Relaxed structures: Ge2Au2Te5

The Ge and Au atoms of Ge2Au2Te5 were arranged in different patterns on the sites that they share. All patterns used one cell of 18 atoms with 8 of these sites, and the atoms and the lattice relaxed.

Ge2Au2Te5 (P-3m1), P-3m1 order with 29% unlike pairs, relaxed in PBEsol (VASP):
{"group": "P-3m1", "cell": {"a": 4.145, "c": 14.985}, "sites": [["Au", "2c", 0, 0, 0.3322], ["Ge", "2d", "1/3", "2/3", 0.8869], ["Te", "1a", 0, 0, 0], ["Te", "2d", "1/3", "2/3", 0.225], ["Te", "2d", "1/3", "2/3", 0.5694]]}

Ge2Au2Te5 (P3m1), P3m1 order with 43% unlike pairs, relaxed in PBEsol (VASP):
{"group": "P3m1", "cell": {"a": 4.112, "c": 15.164}, "sites": [["Au", "1a", 0, 0, 0.6726], ["Au", "1c", "2/3", "1/3", 0.1095], ["Ge", "1a", 0, 0, 0.3269], ["Ge", "1b", "1/3", "2/3", 0.8925], ["Te", "1a", 0, 0, 0.0017], ["Te", "1b", "1/3", "2/3", 0.2104], ["Te", "1b", "1/3", "2/3", 0.5772], ["Te", "1c", "2/3", "1/3", 0.4295], ["Te", "1c", "2/3", "1/3", 0.7797]]}

Ge2Au2Te5 (P-3m1), P-3m1 order with 0% unlike pairs, unstable to distortion according to a learned potential, relaxed in PBEsol (VASP):
{"group": "P-3m1", "cell": {"a": 4.101, "c": 30.823}, "sites": [["Au", "2c", 0, 0, 0.1579], ["Au", "2d", "1/3", "2/3", 0.9488], ["Ge", "2c", 0, 0, 0.3292], ["Ge", "2d", "1/3", "2/3", 0.4432], ["Te", "1a", 0, 0, 0], ["Te", "1b", 0, 0, 0.5], ["Te", "2d", "1/3", "2/3", 0.105], ["Te", "2d", "1/3", "2/3", 0.279], ["Te", "2d", "1/3", "2/3", 0.61], ["Te", "2d", "1/3", "2/3", 0.7965]]}
